Hf4Fe3Rh (Pmmm)

The starting structure is a calculated one from the Alexandria database (agm005969994).

How was it computed?
We optimised the atoms and lattice with plane-wave PBEsol in VASP, keeping the symmetry. We then ran mBEEF (VASP) on the result. For comparison we relaxed it with the machine-learned potential SevenNet-l3i5.

Computing times, on virtual CPUs of a shared Intel Xeon server
Method | k-points | One run
PBEsol (VASP) | 11×8×4 | not given
mBEEF (VASP) | 11×8×4 | not given
r2SCAN (GPAW) | 11×8×4 | 11 min on 8 CPUs
SevenNet-l3i5 | n/a | under 1 s on 1 CPU
PBEsol+DMFT (w2dynamics) | 12×8×4 | not given
One run is the wall time to compute the 8-atom cell from scratch, at fixed geometry with those k-points, plus any analysis of its bands, orbitals and charges, which differs between methods. DMFT's k-points and times are for primitive cells, which can have fewer atoms, and one run covers its bands and all the iterations of its loop.

The anisotropy is the energy with the spins across an axis, as a mean over such directions, less that with them along it. Here that axis is the orthorhombic axis of 8.81 Å. It is the spin-orbit part alone, with no dipolar or shape energy, for a perfectly ordered crystal at 0 K, from the magnetic force theorem on a finer k-mesh than the one listed (in the first method, 21×15×7). In tests on 17 metals, PBEsol gave the measured sign for 16, but came within a factor of two for only 10. mBEEF is a meta-GGA that was fitted to molecules, solids and adsorption together. The spins were started parallel, and another order may lie lower.

What does the calculation predict?
Property | Method and value
Formation energy (eV/atom) | PBEsol gives −0.485, SevenNet-l3i5 gives −0.502
Spin moment per atom (μB) | PBEsol gives 0.10, mBEEF gives 0.16
Volume per atom (Å³) | PBEsol gives 15.33, SevenNet-l3i5 gives 16.03
Magnetocrystalline anisotropy (positive for an easy axis), in meV/atom | PBEsol gives 0.006
Magnetocrystalline anisotropy per volume (positive for an easy axis), in MJ/m³ | PBEsol gives 0.06

It has no band gap in PBEsol. Dynamical mean-field theory (PBEsol+DMFT in w2dynamics; U = 6.6 eV and J = 0.82 eV on Fe d; U = 4.5 eV and J = 0.67 eV on Rh d) describes the paramagnet at 600 K. Such results depend on U and J. The paramagnet is a Fermi liquid. It has a mass enhancement of 1.4 and no large unscreened d moment.

What is known of its stability?
At 0 K, SevenNet-l3i5 finds no imaginary vibration in a supercell of 64 atoms.

Where are the atoms?
The crystal is orthorhombic (Pmmm). Its primitive cell in POSCAR format:
Hf4Fe3Rh
1.0
3.1378 0 0
0 4.4366 0
0 0 8.8099
Fe Rh Hf
3 1 4
Direct
0.5 0.5 0
0.5 0 0.25
0.5 0 0.75
0.5 0.5 0.5
0 0 0
0 0 0.5
0 0.5 0.2407
0 0.5 0.7593